TlRuCrO6 (P312)

This crystal was derived from TlIrCrO6 (P312) by replacing Ir by Ru.

How was it computed?
VASP relaxed the cell in r2SCAN, with PBE PAW potentials (O, Cr, Ru_pv, Tl_d), a 520 eV cutoff, Gaussian smearing of 0.1 eV. A copy was also relaxed with PBEsol (Quantum ESPRESSO) and the machine-learned potential SevenNet-0.

Computing times, on virtual CPUs of a shared Intel Xeon server
Method | k-points | One run
r2SCAN (VASP) | 7×7×7 | not given
r2SCAN (GPAW) | 7×7×7 | 6.5 min on 8 CPUs
PBEsol (Quantum ESPRESSO) | 7×7×7 | not given
SevenNet-0 | n/a | under 1 s on 1 CPU
One run is the wall time to compute the 9-atom cell from scratch, at fixed geometry with those k-points, plus any analysis of its bands, orbitals and charges, which differs between methods.

r2SCAN tends to overstate a metal's moments. r2SCAN often misses the gap of magnetic compounds like this one. The density of states is a broadened average over interpolated bands, and can be 20% or more from the value at the Fermi level itself. The spins were started parallel, and another order may lie lower.

Where are the atoms?
data_TlRuCrO6
_symmetry_space_group_name_H-M 'P312'
_symmetry_Int_Tables_number 149
_cell_length_a 5.086
_cell_length_b 5.086
_cell_length_c 4.704
_cell_angle_alpha 90
_cell_angle_beta 90
_cell_angle_gamma 120
loop_
_atom_site_label
_atom_site_fract_x
_atom_site_fract_y
_atom_site_fract_z
O1 0.0023 0.6317 0.2761
Cr1 0.3333 0.6667 0.5
Ru1 0.6667 0.3333 0.5
Tl1 0 0 0

What does the calculation predict?
Property | Method and value
Formation energy (eV/atom) | r2SCAN gives −1.329
Spin moment per atom (μB) | r2SCAN gives 0.54, PBEsol gives 0.09
Volume per atom (Å³) | r2SCAN gives 11.71, SevenNet-0 gives 12.32
Bulk modulus (GPa) | SevenNet-0 gives 79
Density of states at E_F (states/eV per atom) | r2SCAN gives 0.52, PBEsol gives 0.75

It has no band gap in r2SCAN, and the states at the Fermi level are mainly Cr d and O p. The hybrid HSE06 in the program VASP has no result, as it failed a test of convergence. PBEsol+DMFT in the program w2dynamics has no result, as it moved more charge than its fixed density allows.

What is known of its stability?
At 0 K, SevenNet-0 finds no imaginary vibration in a supercell of 72 atoms.